Relaxed structures: PbS

Films of PbS with (110) faces were cut to different thicknesses. Each has the bulk's composition, and bare surfaces. The in-plane lattice was held at the bulk's, and all atoms relaxed.

The (110) surface of PbS (Fm-3m), 6.3 Å film, relaxed in PBEsol (GPAW):
6
Lattice="4.1682 0 0 0 5.8947 0 0 0 17.1682" pbc="T T F"
S 2.084 0 6.626
Pb 2.084 2.947 6.622
Pb 0 0 8.584
S 0 2.947 8.584
S 2.084 0 10.543
Pb 2.084 2.947 10.547

The (110) surface of PbS (Fm-3m), 8.3 Å film, relaxed in PBEsol (GPAW):
8
Lattice="4.1682 0 0 0 5.8947 0 0 0 19.2523" pbc="T T F"
Pb 2.084 2.947 6.465
S 2.084 0 6.704
S 0 2.947 8.205
Pb 0 0 8.46
Pb 2.084 2.947 10.793
S 2.084 0 11.047
S 0 2.947 12.548
Pb 0 0 12.787

The (110) surface of PbS (Fm-3m), 10.4 Å film, relaxed in PBEsol (GPAW):
10
Lattice="4.1682 0 0 0 5.8947 0 0 0 21.3364" pbc="T T F"
S 2.084 0 6.633
Pb 2.084 2.947 6.607
Pb 0 0 8.5
S 0 2.947 8.474
S 2.084 0 10.668
Pb 2.084 2.947 10.668
Pb 0 0 12.836
S 0 2.947 12.863
S 2.084 0 14.703
Pb 2.084 2.947 14.729

The (110) surface of PbS (Fm-3m), 12.5 Å film, relaxed in PBEsol (GPAW):
12
Lattice="4.1682 0 0 0 5.8947 0 0 0 23.4205" pbc="T T F"
Pb 2.084 2.947 6.46
S 2.084 0 6.632
S 0 2.947 8.221
Pb 0 0 8.411
Pb 2.084 2.947 10.704
S 2.084 0 10.897
S 0 2.947 12.524
Pb 0 0 12.717
Pb 2.084 2.947 15.01
S 2.084 0 15.2
S 0 2.947 16.789
Pb 0 0 16.96
